Relaxed structures: CuO

In CuO, one Cu atom in 16 was replaced by Ge, As or Pb. All runs used one cell of 32 atoms, in which the atoms and the lattice relaxed.

CuO (P42/mmc), relaxed in LDA+U+SOC (our DFT code):
{"group": "P4_2/mmc", "cell": {"a": 2.867, "c": 5.069}, "sites": [["Cu", "2d", 0, 0.5, 0.5], ["O", "2e", 0, 0, 0.25]]}

Ge substituting for Cu in CuO (P42/mmc), 1 in 16, relaxed in r2SCAN (our DFT code):
{"group": "Fmm2", "cell": {"a": 10.3, "b": 11.554, "c": 11.659}, "sites": [["Cu", "4a", 0, 0, 0.1244], ["Cu", "4a", 0, 0, 0.3759], ["Cu", "4a", 0, 0, 0.6333], ["Cu", "8c", 0, 0.2481, 0.8784], ["Cu", "8c", 0, 0.2499, 0.1226], ["Cu", "16e", 0.247, 0.1251, 0.2494], ["Cu", "16e", 0.2497, 0.1235, 0.5005], ["Ge", "4a", 0, 0, 0.8419], ["O", "16e", 0.1228, 0.1175, 0.8753], ["O", "16e", 0.1239, 0.1244, 0.1234], ["O", "16e", 0.125, 0.1252, 0.3764], ["O", "16e", 0.1266, 0.1277, 0.625]]}

Ge substituting for Cu in CuO (P42/mmc), 1 in 16, relaxed in PBEsol (VASP):
{"group": "Fmm2", "cell": {"a": 10.259, "b": 11.567, "c": 11.664}, "sites": [["Cu", "4a", 0, 0, 0.367], ["Cu", "4a", 0, 0, 0.6227], ["Cu", "4a", 0, 0, 0.8739], ["Cu", "8c", 0, 0.2478, 0.1201], ["Cu", "8c", 0, 0.2499, 0.8758], ["Cu", "16e", 0.2469, 0.1253, 0.7489], ["Cu", "16e", 0.2495, 0.1236, 0.4981], ["Ge", "4a", 0, 0, 0.158], ["O", "16e", 0.1238, 0.1188, 0.1232], ["O", "16e", 0.1243, 0.1246, 0.8751], ["O", "16e", 0.1246, 0.1253, 0.6221], ["O", "16e", 0.1265, 0.1273, 0.3734]]}

Ge substituting for Cu in CuO (P42/mmc), 1 in 16, relaxed in LDA+U+SOC (our DFT code):
{"group": "Fmm2", "cell": {"a": 10.214, "b": 11.425, "c": 11.546}, "sites": [["Cu", "4a", 0, 0, 0.1195], ["Cu", "4a", 0, 0, 0.3743], ["Cu", "4a", 0, 0, 0.6249], ["Cu", "8c", 0, 0.2482, 0.8721], ["Cu", "8c", 0, 0.2499, 0.1272], ["Cu", "16e", 0.2463, 0.125, 0.5007], ["Cu", "16e", 0.2493, 0.1224, 0.2498], ["Ge", "4a", 0, 0, 0.9022], ["O", "16e", 0.1228, 0.1168, 0.876], ["O", "16e", 0.1236, 0.1248, 0.6272], ["O", "16e", 0.1241, 0.1239, 0.3737], ["O", "16e", 0.1259, 0.1268, 0.124]]}

Ge substituting for Cu in CuO (P42/mmc), 1 in 16, relaxed in r2SCAN+SOC (our DFT code):
{"group": "Fmm2", "cell": {"a": 10.301, "b": 11.553, "c": 11.659}, "sites": [["Cu", "4a", 0, 0, 0.3758], ["Cu", "4a", 0, 0, 0.6273], ["Cu", "4a", 0, 0, 0.8847], ["Cu", "8c", 0, 0.2481, 0.1298], ["Cu", "8c", 0, 0.2499, 0.3739], ["Cu", "16e", 0.247, 0.1251, 0.5008], ["Cu", "16e", 0.2497, 0.1236, 0.7518], ["Ge", "4a", 0, 0, 0.0933], ["O", "16e", 0.1228, 0.1176, 0.1267], ["O", "16e", 0.1239, 0.1244, 0.3747], ["O", "16e", 0.125, 0.1251, 0.6277], ["O", "16e", 0.1266, 0.1277, 0.8763]]}

Ge substituting for Cu in CuO (P42/mmc), 1 in 16, relaxed in HSE06 (our DFT code):
{"group": "Fmm2", "cell": {"a": 10.262, "b": 11.71, "c": 11.733}, "sites": [["Cu", "4a", 0, 0, 0.3735], ["Cu", "4a", 0, 0, 0.6291], ["Cu", "4a", 0, 0, 0.8931], ["Cu", "8c", 0, 0.2475, 0.1281], ["Cu", "8c", 0, 0.2491, 0.3743], ["Cu", "16e", 0.2454, 0.1229, 0.5004], ["Cu", "16e", 0.2493, 0.1221, 0.7515], ["Ge", "4a", 0, 0, 0.0977], ["O", "16e", 0.1228, 0.1204, 0.3734], ["O", "16e", 0.1233, 0.1144, 0.1247], ["O", "16e", 0.1236, 0.1201, 0.6284], ["O", "16e", 0.1298, 0.1363, 0.8773]]}

Ge substituting for Cu in CuO (P42/mmc), 1 in 16, relaxed in HISS (our DFT code) (doubtful: the cells may differ in a second way, such as a distortion that only some of them made, so their differences needn't come from the stated change):
{"group": "Fmm2", "cell": {"a": 10.198, "b": 11.661, "c": 11.714}, "sites": [["Cu", "4a", 0, 0, 0.1083], ["Cu", "4a", 0, 0, 0.3723], ["Cu", "4a", 0, 0, 0.6275], ["Cu", "8c", 0, 0.2475, 0.6266], ["Cu", "8c", 0, 0.2483, 0.8742], ["Cu", "16e", 0.2447, 0.122, 0.5013], ["Cu", "16e", 0.2485, 0.1209, 0.2498], ["Ge", "4a", 0, 0, 0.899], ["O", "16e", 0.1221, 0.1184, 0.6287], ["O", "16e", 0.1231, 0.1158, 0.3729], ["O", "16e", 0.1232, 0.1125, 0.8781], ["O", "16e", 0.1288, 0.1401, 0.1231]]}

As substituting for Cu in CuO (P42/mmc), 1 in 16, relaxed in r2SCAN (our DFT code):
{"group": "Fmm2", "cell": {"a": 10.283, "b": 11.54, "c": 11.742}, "sites": [["As", "4a", 0, 0, 0.1694], ["Cu", "4a", 0, 0, 0.3825], ["Cu", "4a", 0, 0, 0.6247], ["Cu", "4a", 0, 0, 0.8736], ["Cu", "8c", 0, 0.249, 0.8779], ["Cu", "8c", 0, 0.2491, 0.1213], ["Cu", "16e", 0.2483, 0.1257, 0.751], ["Cu", "16e", 0.2498, 0.1227, 0.9998], ["O", "16e", 0.1226, 0.1184, 0.1228], ["O", "16e", 0.1244, 0.1239, 0.8758], ["O", "16e", 0.1258, 0.125, 0.6245], ["O", "16e", 0.1266, 0.1286, 0.3779]]}

As substituting for Cu in CuO (P42/mmc), 1 in 16, relaxed in PBEsol (VASP):
{"group": "Fmm2", "cell": {"a": 10.246, "b": 11.566, "c": 11.733}, "sites": [["As", "4a", 0, 0, 0.1708], ["Cu", "4a", 0, 0, 0.3829], ["Cu", "4a", 0, 0, 0.6248], ["Cu", "4a", 0, 0, 0.8728], ["Cu", "8c", 0, 0.249, 0.8776], ["Cu", "8c", 0, 0.249, 0.1216], ["Cu", "16e", 0.2481, 0.1258, 0.7508], ["Cu", "16e", 0.2499, 0.123, 0.4998], ["O", "16e", 0.1239, 0.1204, 0.1233], ["O", "16e", 0.1247, 0.1239, 0.8757], ["O", "16e", 0.1253, 0.125, 0.6245], ["O", "16e", 0.1266, 0.1283, 0.3774]]}

As substituting for Cu in CuO (P42/mmc), 1 in 16, relaxed in GAM (VASP):
{"group": "Fmm2", "cell": {"a": 10.474, "b": 11.971, "c": 12.183}, "sites": [["As", "4a", 0, 0, 0.0838], ["Cu", "4a", 0, 0, 0.374], ["Cu", "4a", 0, 0, 0.6242], ["Cu", "4a", 0, 0, 0.8715], ["Cu", "8c", 0, 0.2478, 0.1272], ["Cu", "8c", 0, 0.2494, 0.371], ["Cu", "16e", 0.2473, 0.1251, 0.4977], ["Cu", "16e", 0.25, 0.1226, 0.249], ["O", "16e", 0.1211, 0.1143, 0.1256], ["O", "16e", 0.1244, 0.1244, 0.3726], ["O", "16e", 0.1257, 0.1261, 0.6245], ["O", "16e", 0.1265, 0.1276, 0.8718]]}

As substituting for Cu in CuO (P42/mmc), 1 in 16, relaxed in LDA+U+SOC (our DFT code):
{"group": "Fmm2", "cell": {"a": 10.175, "b": 11.408, "c": 11.638}, "sites": [["As", "4a", 0, 0, 0.9196], ["Cu", "4a", 0, 0, 0.133], ["Cu", "4a", 0, 0, 0.3728], ["Cu", "4a", 0, 0, 0.621], ["Cu", "8c", 0, 0.2485, 0.8688], ["Cu", "8c", 0, 0.249, 0.6273], ["Cu", "16e", 0.2484, 0.126, 0.4992], ["Cu", "16e", 0.2493, 0.122, 0.7487], ["O", "16e", 0.1227, 0.1176, 0.8717], ["O", "16e", 0.1246, 0.1241, 0.6245], ["O", "16e", 0.1251, 0.1243, 0.3725], ["O", "16e", 0.1268, 0.1286, 0.1268]]}

As substituting for Cu in CuO (P42/mmc), 1 in 16, relaxed in r2SCAN+SOC (our DFT code):
{"group": "Fmm2", "cell": {"a": 10.283, "b": 11.538, "c": 11.742}, "sites": [["As", "4a", 0, 0, 0.8328], ["Cu", "4a", 0, 0, 0.1287], ["Cu", "4a", 0, 0, 0.3776], ["Cu", "4a", 0, 0, 0.6197], ["Cu", "8c", 0, 0.249, 0.1244], ["Cu", "8c", 0, 0.2491, 0.881], ["Cu", "16e", 0.2483, 0.1257, 0.2513], ["Cu", "16e", 0.2498, 0.1227, 0.0025], ["O", "16e", 0.1226, 0.1184, 0.8795], ["O", "16e", 0.1244, 0.1239, 0.1265], ["O", "16e", 0.1258, 0.125, 0.3778], ["O", "16e", 0.1266, 0.1286, 0.6243]]}

As substituting for Cu in CuO (P42/mmc), 1 in 16, relaxed in HSE06 (our DFT code):
{"group": "Fmm2", "cell": {"a": 10.231, "b": 11.602, "c": 11.9}, "sites": [["As", "4a", 0, 0, 0.0815], ["Cu", "4a", 0, 0, 0.3719], ["Cu", "4a", 0, 0, 0.6259], ["Cu", "4a", 0, 0, 0.8687], ["Cu", "8c", 0, 0.2479, 0.1281], ["Cu", "8c", 0, 0.2481, 0.3697], ["Cu", "16e", 0.2483, 0.124, 0.4979], ["Cu", "16e", 0.2499, 0.1215, 0.2493], ["O", "16e", 0.1225, 0.1153, 0.1278], ["O", "16e", 0.1239, 0.1232, 0.3718], ["O", "16e", 0.1247, 0.1218, 0.6262], ["O", "16e", 0.1261, 0.1301, 0.8697]]}

As substituting for Cu in CuO (P42/mmc), 1 in 16, relaxed in HISS (our DFT code) (doubtful: the cells may differ in a second way, such as a distortion that only some of them made, so their differences needn't come from the stated change):
{"group": "Fmm2", "cell": {"a": 10.127, "b": 11.824, "c": 11.705}, "sites": [["As", "4a", 0, 0, 0.086], ["Cu", "4a", 0, 0, 0.3649], ["Cu", "4a", 0, 0, 0.6348], ["Cu", "4a", 0, 0, 0.8881], ["Cu", "8c", 0, 0.2478, 0.126], ["Cu", "8c", 0, 0.249, 0.3627], ["Cu", "16e", 0.2446, 0.1233, 0.498], ["Cu", "16e", 0.2488, 0.1203, 0.2485], ["O", "16e", 0.1229, 0.1186, 0.3658], ["O", "16e", 0.1233, 0.1091, 0.1292], ["O", "16e", 0.1254, 0.1153, 0.6318], ["O", "16e", 0.1336, 0.1403, 0.8675]]}

Pb substituting for Cu in CuO (P42/mmc), 1 in 16, relaxed in r2SCAN (our DFT code):
{"group": "Fmmm", "cell": {"a": 10.317, "b": 11.489, "c": 12.12}, "sites": [["Cu", "4a", 0, 0, 0], ["Cu", "8c", 0, 0.25, 0.25], ["Cu", "8h", 0, 0.2494, 0], ["Cu", "8i", 0, 0, 0.236], ["Cu", "32p", 0.2459, 0.1267, 0.1323], ["O", "16n", 0.1239, 0, 0.1153], ["O", "16n", 0.1388, 0, 0.34], ["O", "32p", 0.1233, 0.2473, 0.3738], ["Pb", "4b", 0, 0, 0.5]]}

Pb substituting for Cu in CuO (P42/mmc), 1 in 16, relaxed in PBEsol (VASP):
{"group": "Fmmm", "cell": {"a": 10.278, "b": 11.512, "c": 12.101}, "sites": [["Cu", "4a", 0, 0, 0], ["Cu", "8c", 0, 0.25, 0.25], ["Cu", "8h", 0, 0.2499, 0], ["Cu", "8i", 0, 0, 0.2365], ["Cu", "32p", 0.2458, 0.1268, 0.1327], ["O", "16n", 0.1239, 0, 0.1159], ["O", "16n", 0.1389, 0, 0.3407], ["O", "32p", 0.1229, 0.2473, 0.3739], ["Pb", "4b", 0, 0, 0.5]]}

Pb substituting for Cu in CuO (P42/mmc), 1 in 16, relaxed in GAM (VASP):
{"group": "Fmmm", "cell": {"a": 10.529, "b": 11.974, "c": 12.525}, "sites": [["Cu", "4b", 0, 0, 0.5], ["Cu", "8c", 0, 0.25, 0.25], ["Cu", "8h", 0, 0.2492, 0.5], ["Cu", "8i", 0, 0, 0.2615], ["Cu", "32p", 0.2455, 0.1264, 0.3686], ["O", "16n", 0.1231, 0, 0.3833], ["O", "16n", 0.1381, 0, 0.1549], ["O", "32p", 0.1237, 0.2477, 0.126], ["Pb", "4a", 0, 0, 0]]}

Pb substituting for Cu in CuO (P42/mmc), 1 in 16, relaxed in LDA+U+SOC (our DFT code):
{"group": "Fmmm", "cell": {"a": 10.226, "b": 11.375, "c": 11.977}, "sites": [["Cu", "4b", 0, 0, 0.5], ["Cu", "8c", 0, 0.25, 0.25], ["Cu", "8h", 0, 0.2482, 0.5], ["Cu", "8i", 0, 0, 0.2628], ["Cu", "32p", 0.2451, 0.127, 0.3667], ["O", "16n", 0.1236, 0, 0.384], ["O", "16n", 0.1391, 0, 0.158], ["O", "32p", 0.123, 0.2469, 0.1264], ["Pb", "4a", 0, 0, 0]]}

Pb substituting for Cu in CuO (P42/mmc), 1 in 16, relaxed in r2SCAN+SOC (our DFT code):
{"group": "Fmmm", "cell": {"a": 10.313, "b": 11.485, "c": 12.127}, "sites": [["Cu", "4b", 0, 0, 0.5], ["Cu", "8c", 0, 0.25, 0.25], ["Cu", "8h", 0, 0.2498, 0], ["Cu", "8i", 0, 0, 0.2641], ["Cu", "32p", 0.246, 0.1267, 0.3676], ["O", "16n", 0.124, 0, 0.3847], ["O", "16n", 0.1388, 0, 0.1602], ["O", "32p", 0.1232, 0.2474, 0.1262], ["Pb", "4a", 0, 0, 0]]}

Pb substituting for Cu in CuO (P42/mmc), 1 in 16, relaxed in HSE06 (our DFT code):
{"group": "Fmmm", "cell": {"a": 10.299, "b": 11.528, "c": 12.269}, "sites": [["Cu", "4b", 0, 0, 0.5], ["Cu", "8c", 0, 0.25, 0.25], ["Cu", "8h", 0, 0.2492, 0.5], ["Cu", "8i", 0, 0, 0.2628], ["Cu", "32p", 0.2453, 0.1269, 0.3679], ["O", "16n", 0.1245, 0, 0.3855], ["O", "16n", 0.1397, 0, 0.1582], ["O", "32p", 0.1239, 0.2467, 0.1277], ["Pb", "4a", 0, 0, 0]]}

Pb substituting for Cu in CuO (P42/mmc), 1 in 16, relaxed in HISS (our DFT code) (doubtful: the cells may differ in a second way, such as a distortion that only some of them made, so their differences needn't come from the stated change):
{"group": "Fmmm", "cell": {"a": 10.545, "b": 10.905, "c": 12.74}, "sites": [["Cu", "4b", 0, 0, 0.5], ["Cu", "8c", 0, 0.25, 0.25], ["Cu", "8h", 0, 0.247, 0.5], ["Cu", "8i", 0, 0, 0.2591], ["Cu", "32p", 0.2455, 0.1257, 0.3705], ["O", "16n", 0.1302, 0, 0.3802], ["O", "16n", 0.1429, 0, 0.1478], ["O", "32p", 0.1335, 0.2467, 0.1253], ["Pb", "4a", 0, 0, 0]]}
